Relaxed structures: Ta2C

The outermost plane of Ta on both faces of a (10-10) film of Ta2C was replaced by Nb, Mo or W. The film has 12 atoms in its cell. They relaxed, at the in-plane lattice that an earlier step gave it.

A (10-10) film of Ta2C, about 11 Å thick, relaxed in PBEsol (Quantum ESPRESSO):
12
Lattice="3.0967 0 0 0 4.9236 0 0 0 22.8331" pbc="T T F"
Ta 0 1.366 6.732
C 1.548 0.086 7.307
Ta 0 3.797 8.207
Ta 1.548 1.305 9.237
C 0 0.016 10.077
Ta 1.548 3.683 10.931
Ta 0 1.241 11.902
C 1.548 4.907 12.757
Ta 0 3.619 13.596
Ta 1.548 1.126 14.626
C 0 4.837 15.526
Ta 1.548 3.558 16.101

A (10-10) film of Ta2C, about 11 Å thick, with Nb for the outermost Ta, relaxed in PBEsol (Quantum ESPRESSO):
12
Lattice="3.0967 0 0 0 4.9236 0 0 0 22.3785" pbc="T T F"
Nb 0 1.34 6.499
C 1.548 0.058 7.088
Ta 0 3.788 7.998
Ta 1.548 1.304 9.005
C 0 0.016 9.846
Ta 1.548 3.681 10.708
Ta 0 1.242 11.67
C 1.548 4.908 12.532
Ta 0 3.62 13.373
Ta 1.548 1.135 14.38
C 0 4.866 15.29
Nb 1.548 3.584 15.88

A (10-10) film of Ta2C, about 11 Å thick, with Mo for the outermost Ta, relaxed in PBEsol (Quantum ESPRESSO):
12
Lattice="3.0967 0 0 0 4.9236 0 0 0 22.3785" pbc="T T F"
Mo 0 1.369 6.668
C 1.548 0.104 7.08
Ta 0 3.79 7.995
Ta 1.548 1.31 9.019
C 0 0.012 9.848
Ta 1.548 3.678 10.706
Ta 0 1.245 11.673
C 1.548 4.911 12.53
Ta 0 3.613 13.36
Ta 1.548 1.133 14.384
C 0 4.819 15.299
Mo 1.548 3.554 15.71

A (10-10) film of Ta2C, about 11 Å thick, with W for the outermost Ta, relaxed in PBEsol (Quantum ESPRESSO):
12
Lattice="3.0967 0 0 0 4.9236 0 0 0 22.3785" pbc="T T F"
W 0 1.399 6.657
C 1.548 0.133 7.066
Ta 0 3.8 7.969
Ta 1.548 1.311 9.03
C 0 0.014 9.849
Ta 1.548 3.679 10.697
Ta 0 1.245 11.681
C 1.548 4.91 12.53
Ta 0 3.612 13.348
Ta 1.548 1.124 14.41
C 0 4.79 15.313
W 1.548 3.525 15.721
